HfZrZn12In2 (I4/mmm)

HfZrZn12In2 was built from HfPd6In (P4/mmm) by replacing 50% of the Hf by Zr in an ordered pattern, then replacing Pd by Zn.

Method
Our DFT code relaxed the cell in r2SCAN, with our DFT code's soft PAW datasets, plane waves to 500 eV, Gaussian smearing of 0.1 eV. A copy was also relaxed with the hybrid HSE06 (our DFT code), PBEsol (our DFT code) and the machine-learned potential MACE-MPA-0.

Computing times, on virtual CPUs of a shared AMD EPYC server
Method | k-points | One run
r2SCAN (our DFT code) | 5×5×5 | 88 s on 1 CPU
PBEsol (our DFT code) | 5×5×5 | 37 s on 1 CPU
r2SCAN (our DFT code, second run) | 5×5×5 | 54 s on 1 CPU
rMS-RPBEl (VASP) | 5×5×5 | not given
HSE06 (our DFT code) | 5×5×5 | 72 s on 8 CPUs
MACE-MPA-0 | n/a | under 1 s on 1 CPU
One run is the wall time to compute the 16-atom cell from scratch, at fixed geometry with those k-points, plus any analysis of its bands, orbitals and charges, which differs between methods.

HSE06 tends to make a metal's bands too wide and its moments too large, so a GGA is often nearer to measurement. The density of states is a broadened average over interpolated bands, and can be 20% or more from the value at the Fermi level itself.

Properties
Property | r2SCAN | HSE06 | PBEsol | MACE-MPA-0
Formation energy (eV/atom) | −0.038 | −0.040 | −0.040 | −0.055
Volume per atom (Å³) | 16.60 | 17.24 | 16.32 | 17.25
Bulk modulus (GPa) | 85 | n/a | 86 | n/a
Density of states within 0.4 eV of E_F (states/eV per atom) | 0.40 | 0.37 | 0.43 | n/a
Shear modulus (GPa) | 29 | n/a | 30 | n/a
Debye temperature from elasticity (K) | 250 | n/a | 254 | n/a
Highest phonon at Γ (cm⁻¹) | n/a | n/a | 221 | 176

It has no band gap in r2SCAN, and the states at the Fermi level are mainly Zn p, Zr d and Hf d. It has none in HSE06 either.

Stability
At 0 K, MACE-MPA-0 finds almost no stiffness against one strain.

Structure
data_HfZrZn12In2
_symmetry_space_group_name_H-M 'I4/mmm'
_symmetry_Int_Tables_number 139
_cell_length_a 5.652
_cell_length_b 5.652
_cell_length_c 16.624
_cell_angle_alpha 90
_cell_angle_beta 90
_cell_angle_gamma 90
loop_
_atom_site_label
_atom_site_fract_x
_atom_site_fract_y
_atom_site_fract_z
Zn1 0 0.5 0
Zn2 0 0.5 0.25
Zn3 0.2526 0.2526 0.1231
In1 0 0 0.2479
Zr1 0 0 0
Hf1 0 0 0.5